Relaxed structures: InGaSeTe

Films of InGaSeTe with (100) faces were cut to different thicknesses. Each has the bulk's composition, and bare surfaces. Indices refer to the conventional cell of the ordered crystal (C2). The in-plane lattice was held at the bulk's, and all atoms relaxed.

The (100) surface of InGaSeTe (C2), 4.2 Å film, relaxed in PBE (GPAW):
8
Lattice="6.7579 0 0 0 8.4338 0 0 0 16.0213" pbc="T T F"
Te 5.185 1.386 6.418
Se 2.048 6.999 6.679
Ga 3.482 0.109 8.011
In 0.103 3.598 8.011
Ga 3.482 5.073 8.011
In 0.103 8.185 8.011
Se 4.915 6.999 9.342
Te 1.778 1.386 9.603

The (100) surface of InGaSeTe (C2), 8.4 Å film, relaxed in PBE (GPAW):
16
Lattice="6.7579 0 0 0 8.4338 0 0 0 20.2429" pbc="T T F"
Te 5.046 1.224 6.325
Se 1.998 6.788 6.856
In 0.117 8.29 7.934
In 5.943 3.922 7.994
Ga 3.509 8.375 8.03
Ga 3.094 4.892 8.443
Te 1.868 1.607 9.347
Se 5.065 7.071 9.48
Se 5.38 2.854 10.763
Te 1.819 5.824 10.896
Ga 0.593 0.675 11.8
Ga 0.178 4.158 12.213
In 4.502 8.139 12.249
In 3.569 4.073 12.309
Se 1.689 2.571 13.386
Te 5.398 5.441 13.918

The (100) surface of InGaSeTe (C2), 12.7 Å film, relaxed in PBE (GPAW):
24
Lattice="6.7579 0 0 0 8.4338 0 0 0 24.4645" pbc="T T F"
Te 5.127 1.249 6.392
Se 2.026 6.847 6.822
In 0.128 8.231 8.027
Ga 3.516 8.422 8.049
In 6.152 3.802 8.108
Ga 3.252 4.928 8.301
Te 1.862 1.524 9.483
Se 5.017 7.053 9.505
Te 1.76 5.716 10.765
Se 5.4 2.724 10.899
Ga 0.205 0.476 12.232
Ga 0.205 4.114 12.232
In 3.584 4.15 12.232
In 3.584 8.34 12.232
Se 1.769 2.724 13.565
Te 5.409 5.716 13.7
Te 5.306 1.524 14.982
Se 2.151 7.053 14.96
Ga 3.917 4.928 16.163
In 1.016 3.802 16.356
In 0.282 8.231 16.438
Ga 3.652 8.422 16.415
Se 5.143 6.847 17.642
Te 2.042 1.249 18.072
